Relaxed structures: Bi2S3O12

In Bi2S3O12, one O atom in 24 (site 1 of 6) was replaced by H, As or Br. All runs used one cell of 34 atoms, in which the atoms and the lattice relaxed.

Bi2S3O12 (C2/c), relaxed in PBEsol:
{"group": "C2/c", "cell": {"a": 17.4, "b": 6.813, "c": 8.295, "beta": 101.81}, "sites": [["Bi", "8f", 0.1504, 0.1026, 0.0482], ["O", "8f", 0.021, 0.1956, 0.9017], ["O", "8f", 0.0704, 0.0511, 0.2467], ["O", "8f", 0.1424, 0.4082, 0.1648], ["O", "8f", 0.1516, 0.2546, 0.581], ["O", "8f", 0.1997, 0.3514, 0.8704], ["O", "8f", 0.2274, 0.0551, 0.3276], ["S", "4e", 0, 0.0752, 0.75], ["S", "8f", 0.1895, 0.4096, 0.6916]]}

Bi2S3O12 (C2/c), relaxed in HISS:
{"group": "C2/c", "cell": {"a": 17.438, "b": 6.787, "c": 8.585, "beta": 101.42}, "sites": [["Bi", "8f", 0.1501, 0.1147, 0.0634], ["O", "8f", 0.0264, 0.1674, 0.8907], ["O", "8f", 0.0657, 0.0799, 0.2296], ["O", "8f", 0.1437, 0.4211, 0.1605], ["O", "8f", 0.1522, 0.2403, 0.5973], ["O", "8f", 0.1975, 0.351, 0.8668], ["O", "8f", 0.2294, 0.0696, 0.3242], ["S", "4e", 0, 0.0469, 0.75], ["S", "8f", 0.1894, 0.3985, 0.6968]]}

H substituting for O (site 1 of 6) in Bi2S3O12 (C2/c), 1 in 24, spin-polarized, relaxed in PBEsol:
34
Lattice="-0.1883 6.838 -0.0602 -1.5993 -0.0311 8.3123 8.9212 3.1728 0.0935" pbc="T T T"
Bi 2.636 7.224 0.405
O 2.54 4.825 0.733
O 5.006 7.626 1.043
O 7.924 8.433 1.051
O 2.402 2.495 1.26
O 4.609 3.624 1.337
O 0.497 7.169 1.337
S 3.119 3.756 1.558
S 8.28 9.544 1.981
O 7.258 3.607 2.089
S 4.867 7.26 2.519
O 3.406 6.96 2.642
O 5.692 6.056 2.77
O 3.021 4.057 3.025
O -0.313 5.855 3.231
O 5.301 8.363 3.376
Bi 5.317 3.979 3.7
O 2.141 1.327 4.912
Bi 1.439 5.842 4.89
O 7.226 4.587 5.123
O 4.387 5.627 5.256
O 3.933 2.862 5.592
O 1.566 3.577 5.563
S 2.5 2.456 5.785
S 7.409 4.186 6.528
S 4.2 5.977 6.688
O -0.087 0.966 6.796
O 6.704 2.931 6.843
O 2.701 6.094 6.9
O 4.871 7.281 6.933
O 2.452 2.056 7.248
H 6.849 5.159 7.3
O 4.744 4.963 7.603
Bi 4.707 2.441 8.102

H substituting for O (site 1 of 6) in Bi2S3O12 (C2/c), 1 in 24, spin-polarized, relaxed in r2SCAN:
34
Lattice="-0.2901 6.8324 -0.0765 -1.6714 -0.029 8.3153 9.0041 3.039 0.0323" pbc="T T T"
Bi 2.57 7.137 0.359
O 2.585 4.725 0.682
O 4.973 7.521 0.996
O 7.93 8.238 0.965
O 2.455 2.406 1.21
O 4.643 3.525 1.272
O 0.489 7.031 1.336
S 3.177 3.662 1.489
O 7.411 3.474 1.88
S 8.279 9.366 1.865
S 4.807 7.182 2.47
O 3.344 6.912 2.57
O 5.592 5.966 2.74
O 3.061 3.969 2.954
O -0.502 5.868 3.213
O 5.238 8.284 3.307
Bi 5.215 3.946 3.805
Bi 1.265 5.77 4.847
O 2.088 1.238 4.87
O 4.259 5.554 5.166
O 7.121 4.696 5.255
O 3.883 2.77 5.476
O 1.536 3.486 5.504
S 2.462 2.373 5.723
S 7.402 4.177 6.59
S 4.095 5.89 6.613
O -0.17 1.02 6.818
O 2.612 6.008 6.822
O 6.689 2.921 6.85
O 4.76 7.182 6.852
O 2.451 1.983 7.171
O 4.645 4.859 7.482
H 6.942 5.087 7.469
Bi 4.717 2.342 8.128

H substituting for O (site 1 of 6) in Bi2S3O12 (C2/c), 1 in 24, spin-polarized, relaxed in HSE06:
34
Lattice="-0.3886 6.8281 -0.0832 -1.9157 -0.0184 8.5843 9.1657 2.9109 -0.1922" pbc="T T T"
Bi 2.552 7.117 0.317
O 2.69 4.739 0.568
O 7.988 8.08 0.778
O 2.47 2.424 1.023
O 4.993 7.455 0.974
O 4.668 3.465 1.219
O 0.539 6.868 1.284
S 3.219 3.644 1.371
O 7.748 3.419 1.524
S -0.739 6.32 1.797
S 4.756 7.197 2.447
O 3.277 7.014 2.504
O 3.002 3.932 2.829
O 5.443 5.961 2.817
O -0.575 5.94 3.196
O 5.202 8.317 3.244
Bi 4.98 3.93 3.929
Bi 1.069 5.706 4.946
O 1.89 1.147 4.977
O 4.103 5.523 5.259
O 3.699 2.682 5.43
O 6.97 4.509 5.368
O 1.376 3.402 5.547
S 2.3 2.3 5.785
S 7.29 3.975 6.679
S 3.902 5.804 6.717
O 2.426 5.908 6.896
O 6.516 2.77 6.977
O 4.541 7.089 7.01
O -0.449 0.855 7.059
O 2.344 1.95 7.223
O 4.456 4.744 7.535
H 6.921 4.904 7.579
Bi 4.632 2.243 8.333

As substituting for O (site 1 of 6) in Bi2S3O12 (C2/c), 1 in 24, spin-polarized, relaxed in PBEsol:
34
Lattice="0.0536 6.8096 0.0511 -1.5724 0.0497 8.1724 8.8261 3.4748 0.1366" pbc="T T T"
Bi 2.528 7.626 0.397
O 2.553 5.005 0.771
O 8.422 8.843 0.922
O 5.206 7.865 1.248
O 4.57 3.811 1.523
O 2.358 2.737 1.623
S 3.078 4.028 1.705
S -0.322 6.171 2.034
O 0.833 7.134 2.011
O 7.143 3.619 2.108
S 5.036 7.438 2.685
O 5.816 6.192 2.875
O 3.571 7.206 2.856
O 2.999 4.48 3.148
O -0.156 5.371 3.261
O 5.526 8.477 3.607
Bi 5.466 4.07 3.746
Bi 1.912 6.176 4.538
O 7.614 4.587 4.669
O 1.808 1.813 4.924
O 4.299 5.85 5.264
O 3.811 3.09 5.578
O 1.568 4.125 5.569
S 2.348 2.878 5.769
S 7.629 4.098 6.083
O 0.094 6.598 6.221
O 6.394 3.271 6.269
S 4.153 6.262 6.711
O 2.676 6.508 6.835
O 4.927 7.505 6.935
O 2.26 2.51 7.25
As -1.136 2.387 7.357
O 4.611 5.211 7.628
Bi 4.626 2.74 8.004

As substituting for O (site 1 of 6) in Bi2S3O12 (C2/c), 1 in 24, spin-polarized, relaxed in r2SCAN:
34
Lattice="0.0523 6.7987 0.0531 -1.5421 0.0517 8.2249 8.8647 3.467 0.1786" pbc="T T T"
Bi 2.513 7.654 0.429
O 2.576 4.985 0.826
O 8.454 8.841 0.969
O 5.256 7.848 1.295
O 4.578 3.799 1.581
O 2.385 2.727 1.671
S 3.094 4.02 1.762
S -0.319 6.172 2.032
O 0.808 7.15 1.983
O 7.184 3.609 2.162
S 5.081 7.42 2.721
O 5.86 6.178 2.91
O 3.631 7.186 2.903
O 3 4.463 3.192
O -0.134 5.378 3.246
O 5.574 8.453 3.638
Bi 5.532 4.057 3.762
Bi 1.945 6.157 4.616
O 7.67 4.534 4.733
O 1.834 1.823 5.02
O 4.331 5.853 5.337
O 3.846 3.077 5.633
O 1.63 4.13 5.648
S 2.398 2.881 5.846
S 7.695 4.063 6.144
O 0.103 6.559 6.243
O 6.463 3.265 6.37
S 4.179 6.256 6.776
O 2.71 6.514 6.893
O 4.951 7.493 7.008
As -1.08 2.403 7.33
O 2.316 2.526 7.322
O 4.619 5.207 7.686
Bi 4.689 2.715 8.073

As substituting for O (site 1 of 6) in Bi2S3O12 (C2/c), 1 in 24, spin-polarized, relaxed in HSE06:
34
Lattice="0.0422 6.8091 0.0509 -1.552 0.0501 8.4058 8.9496 3.4584 0.1866" pbc="T T T"
Bi 2.518 7.753 0.415
O 2.582 5.052 0.928
O 8.387 8.787 1.078
O 5.268 7.858 1.348
O 4.573 3.829 1.62
O 0.616 0.466 1.671
O 2.388 2.772 1.664
S 3.1 4.058 1.82
O 7.213 3.637 2.224
S 8.582 9.718 2.208
S 5.104 7.44 2.774
O 5.884 6.208 2.982
O 3.67 7.212 2.989
O 3.009 4.441 3.257
O -0.029 5.587 3.26
O 5.62 8.486 3.661
Bi 5.564 4.054 3.75
Bi 2.028 6.136 4.819
O 7.596 4.402 4.907
O 1.927 1.779 5.181
O 4.356 5.87 5.497
O 3.928 3.04 5.772
O 1.721 4.084 5.768
S 2.492 2.844 5.992
S 7.769 3.979 6.312
O 0.121 6.549 6.316
O 6.618 3.162 6.721
S 4.215 6.219 6.945
O 2.753 6.472 7.076
O 4.982 7.45 7.214
As -1.005 2.415 7.363
O 2.394 2.504 7.461
O 4.67 5.154 7.81
Bi 4.768 2.63 8.265

As substituting for O (site 1 of 6) in Bi2S3O12 (C2/c), 1 in 24, spin-polarized, relaxed in HISS:
34
Lattice="0.0519 6.7654 0.042 -1.5138 0.0368 8.3688 8.9094 3.4486 0.214" pbc="T T T"
Bi 2.533 7.686 0.407
O 2.591 5.011 0.922
O 8.325 8.714 1.145
O 5.252 7.802 1.34
O 0.629 0.424 1.64
O 2.405 2.744 1.645
O 4.565 3.801 1.624
S 3.103 4.024 1.811
S 8.555 9.661 2.237
O 7.209 3.644 2.282
S 5.09 7.393 2.756
O 5.859 6.166 2.968
O 3.666 7.162 2.973
O 2.996 4.41 3.235
O 0 5.569 3.265
O 5.601 8.438 3.627
Bi 5.545 4.046 3.764
Bi 2.022 6.102 4.78
O 7.537 4.374 4.948
O 1.952 1.774 5.172
O 4.382 5.841 5.471
O 1.76 4.068 5.748
O 3.941 3.023 5.755
S 2.514 2.833 5.975
S 7.753 3.957 6.337
O 0.158 6.511 6.265
O 6.637 3.132 6.783
S 4.229 6.184 6.905
O 2.778 6.439 7.026
O 4.983 7.408 7.189
As -0.96 2.384 7.354
O 2.416 2.493 7.431
O 4.669 5.121 7.764
Bi 4.771 2.61 8.248

Br substituting for O (site 1 of 6) in Bi2S3O12 (C2/c), 1 in 24, spin-polarized, relaxed in PBEsol:
34
Lattice="0.1638 6.8135 0.0778 -1.5313 0.0585 8.1858 8.9094 3.6232 0.1989" pbc="T T T"
Bi 2.75 7.695 0.515
O 2.664 5.134 0.845
O 8.636 9.098 1.004
O 5.264 7.926 1.233
O 4.696 3.952 1.548
O 2.514 2.84 1.671
S 3.21 4.139 1.756
O 0.968 7.227 2.037
S -0.183 6.262 2.06
O 7.263 3.84 2.222
S 5.124 7.519 2.68
O 3.65 7.26 2.828
O 5.917 6.289 2.9
O 3.123 4.574 3.207
O 0.007 5.436 3.277
O 5.589 8.576 3.585
Bi 5.579 4.174 3.77
Bi 1.98 6.217 4.6
O 7.62 4.72 4.883
O 1.909 1.869 4.975
O 4.356 5.95 5.278
O 3.906 3.159 5.631
O 1.665 4.188 5.606
S 2.433 2.937 5.82
S 7.633 4.101 6.252
O 6.672 9.878 6.326
O 0.233 6.635 6.358
S 4.287 6.312 6.745
O 2.824 6.55 6.964
O 5.089 7.536 6.971
O 2.36 2.581 7.297
Br -0.95 2.63 7.605
O 4.806 5.222 7.583
Bi 4.783 2.808 7.91

Br substituting for O (site 1 of 6) in Bi2S3O12 (C2/c), 1 in 24, spin-polarized, relaxed in r2SCAN:
34
Lattice="0.1646 6.8056 0.0859 -1.5125 0.0669 8.246 8.9399 3.6192 0.2302" pbc="T T T"
Bi 2.735 7.718 0.57
O 2.661 5.121 0.899
O 8.672 9.138 1.063
O 5.309 7.919 1.27
O 4.697 3.973 1.595
O 2.548 2.833 1.713
S 3.218 4.142 1.805
S -0.175 6.287 2.086
O 0.971 7.248 2.066
O 7.315 3.876 2.289
S 5.159 7.521 2.706
O 5.955 6.302 2.943
O 3.697 7.246 2.853
O 3.115 4.564 3.246
O 0.015 5.456 3.288
O 5.606 8.58 3.604
Bi 5.627 4.194 3.782
Bi 1.994 6.197 4.668
O 7.647 4.685 4.972
O 1.94 1.872 5.059
O 4.37 5.962 5.337
O 3.928 3.153 5.696
O 1.706 4.184 5.671
S 2.466 2.936 5.894
S 7.678 4.046 6.32
O 0.24 6.591 6.392
O 6.733 9.818 6.418
S 4.308 6.305 6.8
O 2.859 6.538 7.039
O 5.105 7.525 7.031
O 2.392 2.593 7.363
Br -0.936 2.639 7.643
O 4.837 5.213 7.614
Bi 4.836 2.786 7.946

Br substituting for O (site 1 of 6) in Bi2S3O12 (C2/c), 1 in 24, spin-polarized, relaxed in HSE06:
34
Lattice="0.126 6.8376 0.1 -1.6209 0.0909 8.6368 8.9988 3.5857 0.1436" pbc="T T T"
Bi 2.679 7.834 0.797
O 2.638 5.309 1.014
O 8.561 9.38 1.151
O 5.324 7.986 1.308
O 4.639 4.077 1.628
O 2.462 3.007 1.668
S 3.18 4.279 1.871
O 0.799 0.63 2.054
S -0.249 6.546 2.247
O 7.417 4.149 2.468
S 5.183 7.67 2.753
O 3.725 7.465 2.96
O 5.929 6.442 3.065
O 3.081 4.633 3.312
O -0.016 5.695 3.414
O 5.696 8.75 3.587
Bi 5.614 4.298 3.767
Bi 1.884 6.136 5.031
O 7.46 4.5 5.248
O 1.871 1.722 5.339
O 4.342 5.92 5.563
O 1.673 4.04 5.826
O 3.878 2.995 5.89
S 2.421 2.808 6.127
S 7.658 3.802 6.535
O 0.12 6.388 6.513
O 6.711 9.602 6.788
S 4.236 6.179 7.025
O 2.785 6.387 7.254
O 5.003 7.385 7.375
O 2.351 2.53 7.594
O 4.754 5.056 7.8
Br -1.02 2.477 7.887
Bi 4.774 2.666 8.105

Br substituting for O (site 1 of 6) in Bi2S3O12 (C2/c), 1 in 24, spin-polarized, relaxed in HISS:
34
Lattice="0.1519 6.7797 0.0787 -1.5267 0.0591 8.4338 8.9477 3.5886 0.2176" pbc="T T T"
Bi 2.728 7.719 0.679
O 2.675 5.183 0.988
O 8.568 9.182 1.156
O 5.302 7.878 1.293
O 4.665 3.986 1.637
O 2.526 2.894 1.667
O 0.782 0.544 1.928
S 3.211 4.173 1.851
S -0.197 6.383 2.144
O 7.363 3.989 2.44
S 5.15 7.531 2.719
O 3.701 7.298 2.89
O 5.9 6.312 3.006
O 3.095 4.54 3.278
O 0.067 5.583 3.33
O 5.627 8.598 3.567
Bi 5.617 4.215 3.793
Bi 1.959 6.119 4.87
O 1.958 1.78 5.229
O 7.507 4.569 5.16
O 4.384 5.909 5.462
O 3.928 3.051 5.827
O 1.745 4.082 5.758
S 2.481 2.848 6.035
O 0.209 6.455 6.389
S 7.673 3.908 6.462
O 6.759 9.652 6.664
S 4.297 6.2 6.909
O 2.861 6.418 7.139
O 5.064 7.406 7.211
O 2.397 2.542 7.484
Br -0.915 2.525 7.721
O 4.814 5.097 7.69
Bi 4.838 2.697 8.036
